Relaxed structures: BaTiO3

In BaTiO3, every O atom was replaced by S or Se. Each began in the structure of BaTiO3, and the atoms and the lattice relaxed within its symmetry.

BaTiO3 (P4mm), relaxed in PBEsol (VASP):
{"group": "P4mm", "cell": {"a": 3.959, "c": 4.036}, "sites": [["Ba", "1a", 0, 0, 0.995], ["O", "1b", 0.5, 0.5, 0.0221], ["O", "2c", 0, 0.5, 0.5127], ["Ti", "1b", 0.5, 0.5, 0.4806]]}

BaTiO3 (P4mm), relaxed in SOGGA (VASP):
{"group": "P4mm", "cell": {"a": 3.953, "c": 4.015}, "sites": [["Ba", "1a", 0, 0, 0.9962], ["O", "1b", 0.5, 0.5, 0.02], ["O", "2c", 0, 0.5, 0.5121], ["Ti", "1b", 0.5, 0.5, 0.4826]]}

BaTiS3 (P4mm), unstable to distortion according to a learned potential, relaxed in PBEsol (VASP):
{"group": "P4mm", "cell": {"a": 4.751, "c": 4.785}, "sites": [["Ba", "1a", 0, 0, 0.0072], ["S", "1b", 0.5, 0.5, 0.0043], ["S", "2c", 0, 0.5, 0.5154], ["Ti", "1b", 0.5, 0.5, 0.4807]]}

BaTiS3 (P4mm), unstable to distortion according to a learned potential, relaxed in HSE06 (VASP):
{"group": "P4mm", "cell": {"a": 4.776, "c": 4.896}, "sites": [["Ba", "1a", 0, 0, 0.0036], ["S", "1b", 0.5, 0.5, 0.0115], ["S", "2c", 0, 0.5, 0.5219], ["Ti", "1b", 0.5, 0.5, 0.464]]}

BaTiS3 (P4mm), unstable to distortion according to a learned potential, relaxed in AM05 (SIESTA):
{"group": "P4mm", "cell": {"a": 4.775, "c": 4.828}, "sites": [["Ba", "1a", 0, 0, 0.0084], ["S", "1b", 0.5, 0.5, 0.0056], ["S", "2c", 0, 0.5, 0.5159], ["Ti", "1b", 0.5, 0.5, 0.4772]]}

BaTiSe3 (P4mm), unstable to distortion according to a learned potential, relaxed in PBEsol (VASP):
{"group": "P4mm", "cell": {"a": 4.981, "c": 5.031}, "sites": [["Ba", "1a", 0, 0, 0.0158], ["Se", "1b", 0.5, 0.5, 0.9975], ["Se", "2c", 0, 0.5, 0.5209], ["Ti", "1b", 0.5, 0.5, 0.4678]]}

BaTiSe3 (P4mm), unstable to distortion according to a learned potential, relaxed in SOGGA (VASP):
{"group": "P4mm", "cell": {"a": 4.963, "c": 4.993}, "sites": [["Ba", "1a", 0, 0, 0.0163], ["Se", "1b", 0.5, 0.5, 0.9968], ["Se", "2c", 0, 0.5, 0.5186], ["Ti", "1b", 0.5, 0.5, 0.4726]]}

BaTiSe3 (P4mm), unstable to distortion according to a learned potential, relaxed in HSE06 (VASP):
{"group": "P4mm", "cell": {"a": 4.998, "c": 5.164}, "sites": [["Ba", "1a", 0, 0, 0.0106], ["Se", "1b", 0.5, 0.5, 0.0052], ["Se", "2c", 0, 0.5, 0.526], ["Ti", "1b", 0.5, 0.5, 0.4552]]}

BaTiSe3 (P4mm), unstable to distortion according to a learned potential, relaxed in AM05 (SIESTA):
{"group": "P4mm", "cell": {"a": 5.017, "c": 5.096}, "sites": [["Ba", "1a", 0, 0, 0.016], ["Se", "1b", 0.5, 0.5, 0.9994], ["Se", "2c", 0, 0.5, 0.5212], ["Ti", "1b", 0.5, 0.5, 0.4652]]}
